Relaxed structures from a DFT study of S on O's site in HfO2 (P21/c)

They can include metastable forms and reference structures, such as a clean host or a free molecule. Learned potentials proposed many of the starting structures, and made any amorphous part.

A periodic cell (Hf24O47S, charge -1, net moment 1 μB), relaxed in DD-RSH-CAM:
72
Lattice="5.9776 -5.1817 -5.2301 5.9776 5.1817 -5.2301 3.3847 0 10.4407" pbc="T T T"
O 8.503 0.892 -7.07
Hf 10.231 -0.208 -6.738
Hf 7.315 -2.818 -6.367
Hf 7.313 2.369 -6.335
O 8.997 -1.689 -6.007
O 10.707 1.278 -5.281
O 6.229 -1.286 -5.094
O 11.309 -1.29 -5.103
O 6.205 3.924 -5.137
O 8.162 -3.7 -4.732
O 8.016 1.725 -4.467
Hf 9.698 -2.443 -4.13
Hf 9.708 2.795 -4.108
Hf 6.866 0.226 -3.706
Hf 11.959 0.189 -3.734
O 8.567 -0.85 -3.431
O 5.304 1.348 -2.755
O 5.272 -3.846 -2.746
O 10.424 1.325 -2.723
O 5.715 -1.283 -2.472
O 10.868 -1.34 -2.498
O 5.785 3.848 -2.522
S 8.174 -3.496 -2.15
O 2.538 0.948 -1.965
O 12.746 0.861 -1.856
O 7.656 0.981 -1.904
Hf 14.448 -0.218 -1.562
Hf 4.174 -0.171 -1.532
Hf 9.289 -0.228 -1.531
Hf 6.443 2.395 -1.111
Hf 6.271 -2.735 -0.981
O 2.999 -1.668 -0.778
O 8.141 3.534 -0.755
O 7.947 -1.379 -0.561
O 4.925 1.271 -0.176
O 10.008 1.23 -0.129
O 10.446 -1.303 0.088
O 5.244 -1.231 0.166
O 7.258 1.667 0.729
O 7.152 -3.457 0.802
O 12.319 1.672 0.769
Hf 8.867 -2.355 1.056
Hf 8.914 2.799 1.081
Hf 0.87 0.222 1.495
Hf 6.106 0.196 1.479
Hf 11.134 0.188 1.514
O 12.83 -0.91 1.818
O 7.701 4.268 1.816
O 7.707 -0.97 1.947
O 2.538 -0.94 1.921
O 4.67 1.277 2.412
O 9.547 -3.853 2.461
O 9.578 1.323 2.475
O 4.947 -1.376 2.74
O 10.044 -1.324 2.697
O 10.026 3.853 2.702
O 6.851 0.894 3.387
Hf 3.467 -0.318 3.701
Hf 8.486 -0.24 3.723
Hf 5.607 -2.86 4.135
Hf 5.609 2.356 4.089
O 7.286 3.484 4.414
O 7.285 -1.717 4.463
O 9.12 -3.918 5.089
O 4.089 1.204 5.097
O 9.139 1.251 5.089
O 4.514 -1.316 5.339
O 6.365 1.689 5.954
Hf 8.028 -2.372 6.319
Hf 8.033 2.804 6.285
Hf 5.154 0.222 6.702
O 6.823 -0.905 7.035

A periodic cell (Hf24O47S, charge -2), relaxed in DD-RSH-CAM:
72
Lattice="5.9776 -5.1817 -5.2301 5.9776 5.1817 -5.2301 3.3847 0 10.4407" pbc="T T T"
O 8.506 0.895 -7.061
Hf 10.288 -0.195 -6.735
Hf 7.331 -2.827 -6.361
Hf 7.315 2.375 -6.327
O 9.014 -1.692 -6.023
O 10.68 1.277 -5.255
O 6.234 -1.278 -5.105
O 11.323 -1.32 -5.101
O 6.196 3.934 -5.131
O 8.161 -3.689 -4.733
O 8.001 1.748 -4.45
Hf 9.702 -2.435 -4.145
Hf 9.717 2.8 -4.102
Hf 11.974 0.19 -3.76
Hf 6.869 0.224 -3.71
O 8.59 -0.813 -3.461
O 5.205 -3.825 -2.757
O 5.296 1.32 -2.762
O 10.427 1.333 -2.717
O 5.723 -1.296 -2.48
O 10.886 -1.327 -2.505
O 5.757 3.783 -2.543
S 8.229 -3.415 -2.192
O 2.544 0.934 -1.966
O 12.745 0.868 -1.856
O 7.649 0.958 -1.901
Hf 4.187 -0.194 -1.539
Hf 9.3 -0.234 -1.539
Hf 14.452 -0.207 -1.548
Hf 6.436 2.37 -1.108
Hf 6.292 -2.798 -0.994
O 2.998 -1.668 -0.773
O 8.152 3.452 -0.754
O 7.961 -1.374 -0.556
O 4.922 1.245 -0.176
O 10.008 1.223 -0.127
O 10.461 -1.299 0.085
O 5.254 -1.252 0.161
O 7.248 1.65 0.746
O 7.153 -3.423 0.822
O 12.306 1.689 0.762
Hf 8.877 -2.343 1.056
Hf 8.909 2.786 1.084
Hf 6.089 0.179 1.487
Hf 11.152 0.193 1.524
Hf 0.87 0.233 1.587
O 12.838 -0.9 1.802
O 7.719 4.284 1.801
O 7.71 -0.962 1.949
O 2.524 -0.937 1.93
O 4.682 1.292 2.41
O 9.551 -3.854 2.466
O 9.579 1.32 2.482
O 4.913 -1.358 2.748
O 10.047 -1.326 2.691
O 10.027 3.854 2.71
O 6.85 0.889 3.397
Hf 3.382 -0.29 3.709
Hf 8.49 -0.239 3.72
Hf 5.591 -2.849 4.129
Hf 5.602 2.355 4.084
O 7.287 3.478 4.399
O 7.276 -1.708 4.453
O 9.109 -3.9 5.092
O 4.073 1.217 5.106
O 9.138 1.251 5.088
O 4.493 -1.308 5.343
O 6.357 1.69 5.953
Hf 8.037 -2.372 6.306
Hf 8.037 2.803 6.279
Hf 5.149 0.218 6.7
O 6.819 -0.909 7.029

A periodic cell (Hf24O47S, charge +3, atomic moments summing to 0.8 μB), relaxed in r2SCAN:
72
Lattice="5.9776 -5.1817 -5.2301 5.9776 5.1817 -5.2301 3.3847 0 10.4407" pbc="T T T"
O 8.524 0.937 -7.034
Hf 10.185 -0.212 -6.737
Hf 7.305 -2.775 -6.294
Hf 7.292 2.41 -6.32
O 8.992 -1.699 -6.006
O 10.92 1.331 -5.261
O 11.259 -1.262 -5.087
O 6.21 -1.228 -5.116
O 6.233 3.974 -5.107
O 7.996 -3.451 -4.392
O 8.031 1.753 -4.414
Hf 9.709 -2.425 -4.132
Hf 9.705 2.877 -4.137
Hf 6.863 0.248 -3.719
Hf 11.613 0.16 -3.593
O 8.564 -0.876 -3.369
O 5.294 -3.809 -2.72
O 5.295 1.372 -2.74
O 10.25 1.353 -2.673
O 5.748 -1.292 -2.533
O 10.828 -1.336 -2.456
O 5.804 3.886 -2.463
O 12.735 0.992 -2.044
O 7.52 0.807 -1.751
O 2.471 0.902 -1.821
O 7.604 -4.243 -1.704
Hf 4.177 -0.158 -1.531
Hf 9.202 -0.239 -1.462
Hf 14.469 -0.126 -1.514
Hf 6.302 -2.678 -1.186
Hf 6.412 2.386 -1.084
O 8.201 3.369 -0.882
O 3.025 -1.668 -0.783
O 8.082 -1.812 -0.67
O 4.854 1.262 -0.109
O 9.982 1.269 -0.112
O 5.369 -1.252 0.095
O 10.482 -1.201 0.128
S 7.782 -4.845 0.396
O 12.329 1.696 0.716
O 7.185 1.759 0.829
Hf 8.975 2.695 1.028
Hf 9.087 -2.286 1.115
Hf 6.036 0.212 1.508
Hf 11.19 0.25 1.536
Hf 0.859 0.211 1.551
O 7.664 4.412 1.643
O 7.729 -0.958 1.811
O 12.866 -0.863 1.832
O 2.604 -0.799 1.84
O 9.532 -3.827 2.451
O 4.466 1.317 2.482
O 9.59 1.322 2.479
O 4.94 -1.334 2.699
O 10.09 -1.311 2.722
O 9.925 3.871 2.69
O 6.794 0.881 3.377
Hf 3.427 -0.19 3.688
Hf 8.484 -0.206 3.692
Hf 5.584 -2.776 4.112
Hf 5.66 2.372 4.106
O 7.28 -1.682 4.416
O 7.299 3.569 4.363
O 9.097 -3.901 5.092
O 4.155 1.344 5.074
O 9.124 1.296 5.079
O 4.503 -1.238 5.317
O 6.382 1.745 6.004
Hf 8.016 -2.339 6.27
Hf 8.063 2.832 6.299
Hf 5.178 0.244 6.716
O 6.826 -0.875 7.036
